Relaxed structures: GaBAs2

One point defect at a time was put into GaBAs2: Ga vacancy (site 1 of 3); B-on-Ga antisite (site 1 of 3); B-on-As antisite (site 2 of 6). The perfect cell has 48 atoms. Its lattice was held, and the atoms relaxed.

GaBAs2 (P3m1), relaxed in r2SCAN (our DFT code):
{"group": "P3m1", "cell": {"a": 3.697, "c": 18.352}, "sites": [["As", "1a", 0, 0, 0.3977], ["As", "1a", 0, 0, 0.8793], ["As", "1b", "1/3", "2/3", 0.2135], ["As", "1b", "1/3", "2/3", 0.6937], ["As", "1c", "2/3", "1/3", 0.0274], ["As", "1c", "2/3", "1/3", 0.5458], ["B", "1a", 0, 0, 0.5104], ["B", "1a", 0, 0, 0.992], ["B", "1c", "2/3", "1/3", 0.6585], ["Ga", "1b", "1/3", "2/3", 0.3449], ["Ga", "1b", "1/3", "2/3", 0.8264], ["Ga", "1c", "2/3", "1/3", 0.1604]]}

GaBAs2 (P3m1), relaxed in PBEsol (GPAW):
{"group": "P3m1", "cell": {"a": 3.694, "c": 18.433}, "sites": [["As", "1a", 0, 0, 0.1202], ["As", "1a", 0, 0, 0.6003], ["As", "1b", "1/3", "2/3", 0.3075], ["As", "1b", "1/3", "2/3", 0.7861], ["As", "1c", "2/3", "1/3", 0.4538], ["As", "1c", "2/3", "1/3", 0.9738], ["B", "1a", 0, 0, 0.0082], ["B", "1a", 0, 0, 0.4883], ["B", "1c", "2/3", "1/3", 0.3416], ["Ga", "1b", "1/3", "2/3", 0.1747], ["Ga", "1b", "1/3", "2/3", 0.6546], ["Ga", "1c", "2/3", "1/3", 0.8407]]}

GaBAs2 (P3m1), relaxed in BEEF-vdW (VASP):
{"group": "P3m1", "cell": {"a": 3.749, "c": 18.63}, "sites": [["As", "1a", 0, 0, 0.1206], ["As", "1a", 0, 0, 0.6011], ["As", "1b", "1/3", "2/3", 0.307], ["As", "1b", "1/3", "2/3", 0.7863], ["As", "1c", "2/3", "1/3", 0.454], ["As", "1c", "2/3", "1/3", 0.9734], ["B", "1a", 0, 0, 0.0085], ["B", "1a", 0, 0, 0.489], ["B", "1c", "2/3", "1/3", 0.3419], ["Ga", "1b", "1/3", "2/3", 0.1739], ["Ga", "1b", "1/3", "2/3", 0.6544], ["Ga", "1c", "2/3", "1/3", 0.8399]]}

A neutral Ga vacancy (site 1 of 3) in GaBAs2 (P3m1), 48-atom cell, relaxed in r2SCAN (our DFT code):
{"group": "P3m1", "cell": {"a": 7.395, "c": 18.352}, "sites": [["As", "1a", 0, 0, 0.3028], ["As", "1a", 0, 0, 0.7865], ["As", "1b", "1/3", "2/3", 0.1213], ["As", "1b", "1/3", "2/3", 0.6013], ["As", "1c", "2/3", "1/3", 0.4527], ["As", "1c", "2/3", "1/3", 0.9787], ["As", "3d", 0.1662, 0.3324, 0.4524], ["As", "3d", 0.1665, 0.333, 0.9734], ["As", "3d", 0.2869, 0.1434, 0.1241], ["As", "3d", 0.3332, 0.1666, 0.6011], ["As", "3d", 0.5001, 0.0002, 0.3046], ["As", "3d", 0.5013, 0.0026, 0.787], ["B", "1b", "1/3", "2/3", 0.0089], ["B", "1b", "1/3", "2/3", 0.4884], ["B", "1c", "2/3", "1/3", 0.3399], ["B", "3d", 0.1646, 0.3292, 0.339], ["B", "3d", 0.3292, 0.1646, 0.0119], ["B", "3d", 0.3328, 0.1664, 0.4881], ["Ga", "1a", 0, 0, 0.6552], ["Ga", "1c", "2/3", "1/3", 0.8448], ["Ga", "3d", 0.167, 0.3339, 0.8406], ["Ga", "3d", 0.5003, 0.0005, 0.6555], ["Ga", "3d", 0.505, 0.01, 0.1706]]}

A neutral Ga vacancy (site 1 of 3) in GaBAs2 (P3m1), 48-atom cell, relaxed in PBEsol (GPAW):
{"group": "P3m1", "cell": {"a": 7.388, "c": 18.433}, "sites": [["As", "1a", 0, 0, 0.3009], ["As", "1a", 0, 0, 0.7862], ["As", "1b", "1/3", "2/3", 0.1215], ["As", "1b", "1/3", "2/3", 0.599], ["As", "1c", "2/3", "1/3", 0.4519], ["As", "1c", "2/3", "1/3", 0.9822], ["As", "3d", 0.1662, 0.3325, 0.4512], ["As", "3d", 0.1665, 0.3329, 0.9751], ["As", "3d", 0.2748, 0.1374, 0.1249], ["As", "3d", 0.3331, 0.1666, 0.5987], ["As", "3d", 0.5001, 0.0003, 0.3053], ["As", "3d", 0.5021, 0.0043, 0.7868], ["B", "1b", "1/3", "2/3", 0.0096], ["B", "1b", "1/3", "2/3", 0.4867], ["B", "1c", "2/3", "1/3", 0.3398], ["B", "3d", 0.1642, 0.3285, 0.3384], ["B", "3d", 0.3279, 0.1639, 0.0132], ["B", "3d", 0.3327, 0.1664, 0.4864], ["Ga", "1a", 0, 0, 0.6548], ["Ga", "1c", "2/3", "1/3", 0.848], ["Ga", "3d", 0.1672, 0.3344, 0.842], ["Ga", "3d", 0.5004, 0.0008, 0.6551], ["Ga", "3d", 0.5072, 0.0145, 0.1712]]}

A neutral Ga vacancy (site 1 of 3) in GaBAs2 (P3m1), 48-atom cell, relaxed in BEEF-vdW (VASP):
{"group": "P3m1", "cell": {"a": 7.497, "c": 18.63}, "sites": [["As", "1a", 0, 0, 0.3014], ["As", "1a", 0, 0, 0.7863], ["As", "1b", "1/3", "2/3", 0.1213], ["As", "1b", "1/3", "2/3", 0.5999], ["As", "1c", "2/3", "1/3", 0.4524], ["As", "1c", "2/3", "1/3", 0.9801], ["As", "3d", 0, 0.5, 0.3055], ["As", "3d", 0.1662, 0.3324, 0.4519], ["As", "3d", 0.1665, 0.333, 0.9743], ["As", "3d", 0.2833, 0.1417, 0.1241], ["As", "3d", 0.3331, 0.1666, 0.5997], ["As", "3d", 0.5016, 0.0032, 0.7868], ["B", "1b", "1/3", "2/3", 0.0095], ["B", "1b", "1/3", "2/3", 0.4878], ["B", "1c", "2/3", "1/3", 0.3403], ["B", "3d", 0.1642, 0.3284, 0.3394], ["B", "3d", 0.3292, 0.1646, 0.0127], ["B", "3d", 0.3327, 0.1663, 0.4875], ["Ga", "1a", 0, 0, 0.6547], ["Ga", "1c", "2/3", "1/3", 0.8458], ["Ga", "3d", 0.1671, 0.3343, 0.841], ["Ga", "3d", 0.5003, 0.0006, 0.6549], ["Ga", "3d", 0.5057, 0.0114, 0.171]]}

A neutral B-on-Ga antisite (site 1 of 3) in GaBAs2 (P3m1), 48-atom cell, relaxed in r2SCAN (our DFT code):
{"group": "P3m1", "cell": {"a": 7.395, "c": 18.352}, "sites": [["As", "1a", 0, 0, 0.2927], ["As", "1a", 0, 0, 0.7862], ["As", "1b", "1/3", "2/3", 0.1207], ["As", "1b", "1/3", "2/3", 0.6002], ["As", "1c", "2/3", "1/3", 0.4528], ["As", "1c", "2/3", "1/3", 0.981], ["As", "3d", 0.0008, 0.5004, 0.305], ["As", "3d", 0.1648, 0.3296, 0.4509], ["As", "3d", 0.1659, 0.3318, 0.9742], ["As", "3d", 0.3056, 0.1528, 0.1276], ["As", "3d", 0.3333, 0.1667, 0.6012], ["As", "3d", 0.501, 0.0019, 0.7879], ["B", "1a", 0, 0, 0.1707], ["B", "1b", "1/3", "2/3", 0.0087], ["B", "1b", "1/3", "2/3", 0.486], ["B", "1c", "2/3", "1/3", 0.3402], ["B", "3d", 0.1654, 0.3308, 0.3371], ["B", "3d", 0.3254, 0.1627, 0.0133], ["B", "3d", 0.3328, 0.1664, 0.488], ["Ga", "1a", 0, 0, 0.6543], ["Ga", "1c", "2/3", "1/3", 0.8447], ["Ga", "3d", 0.0001, 0.5, 0.1734], ["Ga", "3d", 0.1662, 0.3324, 0.8405], ["Ga", "3d", 0.5, 0, 0.6548]]}

A neutral B-on-Ga antisite (site 1 of 3) in GaBAs2 (P3m1), 48-atom cell, relaxed in PBEsol (GPAW):
{"group": "P3m1", "cell": {"a": 7.388, "c": 18.433}, "sites": [["As", "1a", 0, 0, 0.2926], ["As", "1a", 0, 0, 0.7855], ["As", "1b", "1/3", "2/3", 0.12], ["As", "1b", "1/3", "2/3", 0.598], ["As", "1c", "2/3", "1/3", 0.4522], ["As", "1c", "2/3", "1/3", 0.9831], ["As", "3d", 0.0008, 0.5004, 0.3061], ["As", "3d", 0.1647, 0.3293, 0.4502], ["As", "3d", 0.1659, 0.3317, 0.9756], ["As", "3d", 0.3033, 0.1517, 0.1278], ["As", "3d", 0.3335, 0.1668, 0.5992], ["As", "3d", 0.5012, 0.0024, 0.7877], ["B", "1a", 0, 0, 0.1716], ["B", "1b", "1/3", "2/3", 0.0088], ["B", "1b", "1/3", "2/3", 0.4844], ["B", "1c", "2/3", "1/3", 0.3401], ["B", "3d", 0.1651, 0.3302, 0.3369], ["B", "3d", 0.3253, 0.1627, 0.0141], ["B", "3d", 0.333, 0.1665, 0.4867], ["Ga", "1a", 0, 0, 0.6536], ["Ga", "1c", "2/3", "1/3", 0.8464], ["Ga", "3d", 0.0001, 0.5001, 0.6544], ["Ga", "3d", 0.1661, 0.3322, 0.8416], ["Ga", "3d", 0.5001, 0.0002, 0.1743]]}

A neutral B-on-Ga antisite (site 1 of 3) in GaBAs2 (P3m1), 48-atom cell, relaxed in BEEF-vdW (VASP):
{"group": "P3m1", "cell": {"a": 7.497, "c": 18.63}, "sites": [["As", "1a", 0, 0, 0.2928], ["As", "1a", 0, 0, 0.7859], ["As", "1b", "1/3", "2/3", 0.1205], ["As", "1b", "1/3", "2/3", 0.599], ["As", "1c", "2/3", "1/3", 0.4525], ["As", "1c", "2/3", "1/3", 0.9822], ["As", "3d", 0.0009, 0.5004, 0.3057], ["As", "3d", 0.1647, 0.3294, 0.4505], ["As", "3d", 0.1658, 0.3316, 0.9751], ["As", "3d", 0.3043, 0.1522, 0.1278], ["As", "3d", 0.3333, 0.1666, 0.6], ["As", "3d", 0.501, 0.0019, 0.7877], ["B", "1a", 0, 0, 0.1708], ["B", "1b", "1/3", "2/3", 0.0092], ["B", "1b", "1/3", "2/3", 0.4854], ["B", "1c", "2/3", "1/3", 0.3405], ["B", "3d", 0.1654, 0.3309, 0.3373], ["B", "3d", 0.3249, 0.1625, 0.0141], ["B", "3d", 0.3328, 0.1664, 0.4873], ["Ga", "1a", 0, 0, 0.6535], ["Ga", "1c", "2/3", "1/3", 0.8451], ["Ga", "3d", 0.0003, 0.5001, 0.1738], ["Ga", "3d", 0.1661, 0.3322, 0.8407], ["Ga", "3d", 0.5001, 0.0001, 0.6541]]}

A neutral B-on-As antisite (site 2 of 6) in GaBAs2 (P3m1), 48-atom cell, relaxed in r2SCAN (our DFT code):
{"group": "P3m1", "cell": {"a": 7.395, "c": 18.352}, "sites": [["As", "1a", 0, 0, 0.7862], ["As", "1b", "1/3", "2/3", 0.1215], ["As", "1b", "1/3", "2/3", 0.5977], ["As", "1c", "2/3", "1/3", 0.4518], ["As", "1c", "2/3", "1/3", 0.9743], ["As", "3d", 0.1643, 0.3285, 0.45], ["As", "3d", 0.1667, 0.3334, 0.9728], ["As", "3d", 0.3204, 0.1602, 0.1214], ["As", "3d", 0.3334, 0.1667, 0.6003], ["As", "3d", 0.5001, 0.0003, 0.7858], ["As", "3d", 0.5019, 0.0038, 0.3073], ["B", "1a", 0, 0, 0.3122], ["B", "1b", "1/3", "2/3", 0.0093], ["B", "1b", "1/3", "2/3", 0.4846], ["B", "1c", "2/3", "1/3", 0.3385], ["B", "3d", 0.1444, 0.2889, 0.3379], ["B", "3d", 0.331, 0.1655, 0.0095], ["B", "3d", 0.3318, 0.1659, 0.488], ["Ga", "1a", 0, 0, 0.1977], ["Ga", "1a", 0, 0, 0.6549], ["Ga", "1c", "2/3", "1/3", 0.8407], ["Ga", "3d", 0.0015, 0.5007, 0.6543], ["Ga", "3d", 0.167, 0.3339, 0.84], ["Ga", "3d", 0.5028, 0.0056, 0.1764]]}

A neutral B-on-As antisite (site 2 of 6) in GaBAs2 (P3m1), 48-atom cell, relaxed in PBEsol (GPAW):
{"group": "P3m1", "cell": {"a": 7.388, "c": 18.433}, "sites": [["As", "1a", 0, 0, 0.7856], ["As", "1b", "1/3", "2/3", 0.1212], ["As", "1b", "1/3", "2/3", 0.5954], ["As", "1c", "2/3", "1/3", 0.4512], ["As", "1c", "2/3", "1/3", 0.976], ["As", "3d", 0.1645, 0.329, 0.4494], ["As", "3d", 0.1668, 0.3335, 0.9741], ["As", "3d", 0.3169, 0.1584, 0.121], ["As", "3d", 0.3335, 0.1667, 0.5981], ["As", "3d", 0.5003, 0.0006, 0.7852], ["As", "3d", 0.5014, 0.0028, 0.3087], ["B", "1a", 0, 0, 0.3152], ["B", "1b", "1/3", "2/3", 0.0096], ["B", "1b", "1/3", "2/3", 0.483], ["B", "1c", "2/3", "1/3", 0.3384], ["B", "3d", 0.1446, 0.2893, 0.3377], ["B", "3d", 0.3309, 0.1655, 0.0096], ["B", "3d", 0.332, 0.166, 0.4864], ["Ga", "1a", 0, 0, 0.2005], ["Ga", "1a", 0, 0, 0.6543], ["Ga", "1c", "2/3", "1/3", 0.8423], ["Ga", "3d", 0.0017, 0.5008, 0.6537], ["Ga", "3d", 0.167, 0.3341, 0.8411], ["Ga", "3d", 0.5035, 0.007, 0.1774]]}

A neutral B-on-As antisite (site 2 of 6) in GaBAs2 (P3m1), 48-atom cell, relaxed in BEEF-vdW (VASP):
{"group": "P3m1", "cell": {"a": 7.497, "c": 18.63}, "sites": [["As", "1a", 0, 0, 0.786], ["As", "1b", "1/3", "2/3", 0.1215], ["As", "1b", "1/3", "2/3", 0.5959], ["As", "1c", "2/3", "1/3", 0.4515], ["As", "1c", "2/3", "1/3", 0.975], ["As", "3d", 0.164, 0.3281, 0.4497], ["As", "3d", 0.1668, 0.3335, 0.9736], ["As", "3d", 0.3185, 0.1593, 0.1211], ["As", "3d", 0.3334, 0.1667, 0.5991], ["As", "3d", 0.5001, 0.0002, 0.7853], ["As", "3d", 0.5023, 0.0047, 0.3083], ["B", "1a", 0, 0, 0.3144], ["B", "1b", "1/3", "2/3", 0.0099], ["B", "1b", "1/3", "2/3", 0.4833], ["B", "1c", "2/3", "1/3", 0.3386], ["B", "3d", 0.1422, 0.2845, 0.3383], ["B", "3d", 0.3309, 0.1655, 0.0098], ["B", "3d", 0.3318, 0.1659, 0.4874], ["Ga", "1a", 0, 0, 0.1998], ["Ga", "1a", 0, 0, 0.6542], ["Ga", "1c", "2/3", "1/3", 0.8409], ["Ga", "3d", 0.0019, 0.5009, 0.6533], ["Ga", "3d", 0.1671, 0.3342, 0.8402], ["Ga", "3d", 0.5034, 0.0068, 0.1769]]}
